Relaxed structures: RhCo6

In RhCo6, every Rh atom was replaced by Mn or Pd. Each began in the structure of RhCo6, and the atoms and the lattice relaxed within its symmetry.

RhCo6 (C2/m), spin-polarized, relaxed in PBEsol (VASP):
{"group": "C2/m", "cell": {"a": 10.729, "b": 2.516, "c": 6.097, "beta": 111.31}, "sites": [["Co", "4i", 0.0712, 0.5, 0.2041], ["Co", "4i", 0.146, 0, 0.9326], ["Co", "4i", 0.2213, 0.5, 0.6475], ["Rh", "2c", 0, 0, 0.5]]}

PdCo6 (C2/m), spin-polarized, relaxed in PBEsol (VASP):
{"group": "C2/m", "cell": {"a": 10.735, "b": 2.525, "c": 6.123, "beta": 110.99}, "sites": [["Co", "4i", 0.0713, 0.5, 0.1987], ["Co", "4i", 0.1473, 0, 0.9324], ["Co", "4i", 0.2247, 0.5, 0.6493], ["Pd", "2c", 0, 0, 0.5]]}
